Relaxed structures: Cs2NbBr2I4

Films of Cs2NbBr2I4 with (110) faces were cut to different thicknesses. Each has the bulk's composition, and bare surfaces. Indices refer to the conventional cell of the ordered crystal (C2/m). The in-plane lattice was held at the bulk's, and all atoms relaxed.

Cs2NbBr2I4 (C2/m), relaxed in PBEsol (VASP):
{"group": "C2/m", "cell": {"a": 13.439, "b": 7.898, "c": 6.574, "beta": 94.96}, "sites": [["Br", "4i", 0.1485, 0, 0.786], ["Cs", "4i", 0.1601, 0.5, 0.7739], ["I", "8j", 0.0917, 0.2483, 0.2528], ["Nb", "2a", 0, 0, 0]]}

The (110) surface of Cs2NbBr2I4 (C2/m), 6.8 Å film, relaxed in r2SCAN (VASP):
9
Lattice="6.7782 -0.1095 0 -0.7225 7.9515 0 0 0 17.6234" pbc="T T F"
I 1.57 4.253 6.534
Cs 1.809 0.242 6.811
I 5.21 1.927 7.538
Br 5.152 5.739 7.804
Nb -0.067 4.09 8.812
Br 1.493 2.332 9.819
I 1.435 6.144 10.085
Cs 4.835 7.83 10.812
I 5.074 3.818 11.09

The (110) surface of Cs2NbBr2I4 (C2/m), 6.8 Å film, relaxed in PBEsol (VASP):
9
Lattice="6.5731 -0.0019 0 -0.5774 7.772 0 0 0 17.6234" pbc="T T F"
I 1.665 4.145 6.603
Cs 1.798 0.206 6.891
I 5.079 2.013 7.52
Br 5.051 5.779 7.785
Nb -0.001 4.003 8.812
Br 1.52 2.224 9.839
I 1.492 5.99 10.104
Cs 5.35 0.025 10.733
I 4.906 3.858 11.021

The (110) surface of Cs2NbBr2I4 (C2/m), 13.6 Å film, relaxed in r2SCAN (VASP):
18
Lattice="6.7782 -0.1095 0 -0.7225 7.9515 0 0 0 24.4187" pbc="T T F"
I 1.511 4.254 6.357
Cs 1.802 0.297 6.703
I 5.215 1.928 7.524
Br 5.137 5.784 7.77
Nb -0.057 4.141 8.685
Br 1.527 2.415 9.735
I 1.517 6.179 9.87
I 5.126 3.873 11.022
Cs 5.661 -0.033 11.086
Cs 1.639 4.243 13.332
I 2.174 0.337 13.397
I 5.061 5.982 14.549
Br 5.774 1.795 14.683
Nb 0.58 0.178 15.734
Br 1.441 6.377 16.649
I 2.085 2.282 16.895
Cs 5.499 3.913 17.716
I 5.79 -0.044 18.062

The (110) surface of Cs2NbBr2I4 (C2/m), 13.6 Å film, relaxed in PBEsol (VASP):
18
Lattice="6.5731 -0.0019 0 -0.5774 7.772 0 0 0 24.4187" pbc="T T F"
I 1.61 4.171 6.503
Cs 1.793 0.29 6.853
I 5.093 2.042 7.606
Br 5.056 5.852 7.856
Nb 0.033 4.078 8.784
Br 1.589 2.332 9.831
I 1.607 6.053 9.968
Cs 5.5 0.113 11.077
I 5.004 3.927 11.059
Cs 1.647 4.121 13.342
I 2.143 0.307 13.359
I 4.962 5.953 14.45
Br 5.558 1.902 14.588
Nb 0.541 0.158 15.634
Br 1.514 6.154 16.563
I 2.054 2.192 16.813
Cs 5.354 3.944 17.566
I 5.537 0.063 17.916

The (110) surface of Cs2NbBr2I4 (C2/m), 20.4 Å film, relaxed in r2SCAN (VASP):
27
Lattice="6.7782 -0.1095 0 -0.7225 7.9515 0 0 0 31.214" pbc="T T F"
I 1.446 4.221 6.198
Cs 1.742 0.266 6.548
I 5.161 1.893 7.404
Br 5.088 5.747 7.638
Nb -0.098 4.108 8.542
Br 1.495 2.386 9.578
I 1.485 6.148 9.711
I 5.114 3.849 10.905
Cs 5.639 -0.07 10.98
I 2.153 0.316 13.248
Cs 1.643 4.25 13.208
I 5.101 5.959 14.52
Br 5.764 1.816 14.602
Nb 0.589 0.229 15.607
Br 1.47 6.484 16.612
I 2.133 2.341 16.694
I 5.804 0.033 17.966
Cs 5.591 4.05 18.006
Cs 2.317 0.419 20.234
I 2.12 4.451 20.309
I 5.749 2.152 21.503
Br 5.739 5.914 21.636
Nb 0.554 4.301 22.672
Br 2.146 2.553 23.576
I 2.073 6.407 23.81
Cs 6.214 0.083 24.666
I 5.788 4.079 25.016

The (110) surface of Cs2NbBr2I4 (C2/m), 20.4 Å film, relaxed in PBEsol (VASP):
27
Lattice="6.5731 -0.0019 0 -0.5774 7.772 0 0 0 31.214" pbc="T T F"
I 1.59 4.108 6.486
Cs 1.777 0.232 6.838
I 5.08 1.979 7.626
Br 5.047 5.79 7.852
Nb 0.03 4.021 8.781
Br 1.595 2.282 9.819
I 1.613 6.004 9.942
Cs 5.506 0.066 11.095
I 5.02 3.887 11.072
I 2.149 0.305 13.308
Cs 1.681 4.145 13.327
I 5.025 5.952 14.511
Br 5.575 1.948 14.594
Nb 0.575 0.233 15.607
Br 1.571 6.289 16.62
I 2.12 2.285 16.703
I 5.574 0.16 17.906
Cs 5.465 4.092 17.887
Cs 2.217 0.398 20.119
I 2.126 4.35 20.142
I 5.533 2.232 21.272
Br 5.551 5.955 21.395
Nb 0.543 4.218 22.433
Br 2.098 2.447 23.362
I 2.066 6.257 23.588
Cs 5.947 0.232 24.376
I 5.556 4.129 24.728
